Relaxed structures: In3GaTe2Se2

A uniaxial stress strained In3GaTe2Se2 along [001]. Positive strain is tensile. Indices refer to the conventional cell of the ordered crystal (C2). On the tetragonal axes of the simpler crystal in which Se and Te aren't told apart, [001] is of the type <001>. The atoms and the rest of the lattice relaxed, so that the only stress is the imposed one.

In3GaTe2Se2 (C2), relaxed in LAK (VASP):
{"group": "C2", "cell": {"a": 11.257, "b": 8.973, "c": 6.877, "beta": 127.41}, "sites": [["Ga", "2a", 0, 0.4969, 0], ["In", "2a", 0, 0.9298, 0], ["In", "2b", 0, 0.0691, 0.5], ["In", "2b", 0, 0.5189, 0.5], ["Se", "4c", 0.1479, 0.6572, 0.3673], ["Te", "4c", 0.1693, 0.3354, 0.9274]]}

In3GaTe2Se2 (C2), -0.8% uniaxial strain along [001], relaxed in r2SCAN (VASP):
{"group": "C2", "cell": {"a": 10.829, "b": 8.589, "c": 6.677, "beta": 128.03}, "sites": [["Ga", "2a", 0, 0.4987, 0], ["In", "2a", 0, 0.0552, 0], ["In", "2b", 0, 0.4823, 0.5], ["In", "2b", 0, 0.9486, 0.5], ["Se", "4c", 0.1579, 0.3361, 0.9357], ["Te", "4c", 0.1758, 0.6715, 0.4137]]}

In3GaTe2Se2 (C2), -0.8% uniaxial strain along [001], relaxed in PBEsol (VASP):
{"group": "C2", "cell": {"a": 10.512, "b": 8.191, "c": 6.616, "beta": 128.88}, "sites": [["Ga", "2a", 0, 0.4948, 0], ["In", "2a", 0, 0.0202, 0], ["In", "2b", 0, 0.4868, 0.5], ["In", "2b", 0, 0.9772, 0.5], ["Se", "4c", 0.1676, 0.3284, 0.9407], ["Te", "4c", 0.1847, 0.682, 0.4187]]}

In3GaTe2Se2 (C2), -0.8% uniaxial strain along [001], relaxed in LAK (VASP):
{"group": "C2", "cell": {"a": 11.25, "b": 9.051, "c": 6.81, "beta": 127.05}, "sites": [["Ga", "2a", 0, 0.5032, 0], ["In", "2a", 0, 0.0787, 0], ["In", "2b", 0, 0.4797, 0.5], ["In", "2b", 0, 0.9288, 0.5], ["Se", "4c", 0.1481, 0.3424, 0.9279], ["Te", "4c", 0.1694, 0.6624, 0.4103]]}

In3GaTe2Se2 (C2), -1.6% uniaxial strain along [001], relaxed in r2SCAN (VASP):
{"group": "C2", "cell": {"a": 10.808, "b": 8.62, "c": 6.623, "beta": 127.67}, "sites": [["Ga", "2a", 0, 0.4989, 0], ["In", "2a", 0, 0.0568, 0], ["In", "2b", 0, 0.4824, 0.5], ["In", "2b", 0, 0.947, 0.5], ["Se", "4c", 0.1579, 0.336, 0.9357], ["Te", "4c", 0.1761, 0.6714, 0.4136]]}

In3GaTe2Se2 (C2), -1.6% uniaxial strain along [001], relaxed in PBEsol (VASP):
{"group": "C2", "cell": {"a": 10.494, "b": 8.217, "c": 6.563, "beta": 128.56}, "sites": [["Ga", "2a", 0, 0.4949, 0], ["In", "2a", 0, 0.0218, 0], ["In", "2b", 0, 0.4872, 0.5], ["In", "2b", 0, 0.9755, 0.5], ["Se", "4c", 0.1675, 0.3282, 0.9405], ["Te", "4c", 0.185, 0.6821, 0.4186]]}

In3GaTe2Se2 (C2), -1.6% uniaxial strain along [001], relaxed in LAK (VASP):
{"group": "C2", "cell": {"a": 11.216, "b": 9.118, "c": 6.755, "beta": 126.63}, "sites": [["Ga", "2a", 0, 0.5036, 0], ["In", "2a", 0, 0.08, 0], ["In", "2b", 0, 0.4812, 0.5], ["In", "2b", 0, 0.9213, 0.5], ["Se", "4c", 0.1483, 0.3441, 0.9274], ["Te", "4c", 0.1702, 0.6629, 0.4097]]}

In3GaTe2Se2 (C2), -2.4% uniaxial strain along [001], relaxed in r2SCAN (VASP):
{"group": "C2", "cell": {"a": 10.789, "b": 8.654, "c": 6.569, "beta": 127.3}, "sites": [["Ga", "2a", 0, 0.499, 0], ["In", "2a", 0, 0.0581, 0], ["In", "2b", 0, 0.4825, 0.5], ["In", "2b", 0, 0.9455, 0.5], ["Se", "4c", 0.1579, 0.336, 0.9356], ["Te", "4c", 0.1763, 0.6714, 0.4135]]}

In3GaTe2Se2 (C2), -2.4% uniaxial strain along [001], relaxed in PBEsol (VASP):
{"group": "C2", "cell": {"a": 10.474, "b": 8.244, "c": 6.51, "beta": 128.23}, "sites": [["Ga", "2a", 0, 0.4949, 0], ["In", "2a", 0, 0.0239, 0], ["In", "2b", 0, 0.4874, 0.5], ["In", "2b", 0, 0.9738, 0.5], ["Se", "4c", 0.1675, 0.328, 0.9405], ["Te", "4c", 0.1853, 0.682, 0.4184]]}

In3GaTe2Se2 (C2), -2.4% uniaxial strain along [001], relaxed in LAK (VASP):
{"group": "C2", "cell": {"a": 11.204, "b": 9.139, "c": 6.7, "beta": 126.27}, "sites": [["Ga", "2a", 0, 0.5041, 0], ["In", "2a", 0, 0.0798, 0], ["In", "2b", 0, 0.4807, 0.5], ["In", "2b", 0, 0.9215, 0.5], ["Se", "4c", 0.1484, 0.3439, 0.9279], ["Te", "4c", 0.1703, 0.6631, 0.4099]]}

In3GaTe2Se2 (C2), -2.4% uniaxial strain along [001], other dimensions held, relaxed in r2SCAN (VASP):
{"group": "C2", "cell": {"a": 10.745, "b": 8.558, "c": 6.569, "beta": 127.65}, "sites": [["Ga", "2a", 0, 0.502, 0], ["In", "2a", 0, 0.9479, 0], ["In", "2b", 0, 0.0493, 0.5], ["In", "2b", 0, 0.5165, 0.5], ["Se", "4c", 0.1594, 0.6655, 0.3821], ["Te", "4c", 0.1774, 0.3266, 0.9406]]}

In3GaTe2Se2 (C2), -2.4% uniaxial strain along [001], other dimensions held, relaxed in PBEsol (VASP):
{"group": "C2", "cell": {"a": 10.433, "b": 8.168, "c": 6.51, "beta": 128.53}, "sites": [["Ga", "2a", 0, 0.4941, 0], ["In", "2a", 0, 0.0184, 0], ["In", "2b", 0, 0.488, 0.5], ["In", "2b", 0, 0.9789, 0.5], ["Se", "4c", 0.1691, 0.3267, 0.9416], ["Te", "4c", 0.1863, 0.6836, 0.4195]]}

In3GaTe2Se2 (C2), -2.4% uniaxial strain along [001], other dimensions held, relaxed in LAK (VASP):
{"group": "C2", "cell": {"a": 11.188, "b": 9.028, "c": 6.7, "beta": 126.76}, "sites": [["Ga", "2a", 0, 0.5035, 0], ["In", "2a", 0, 0.0718, 0], ["In", "2b", 0, 0.4809, 0.5], ["In", "2b", 0, 0.9296, 0.5], ["Se", "4c", 0.1494, 0.3417, 0.9297], ["Te", "4c", 0.1708, 0.6654, 0.4116]]}
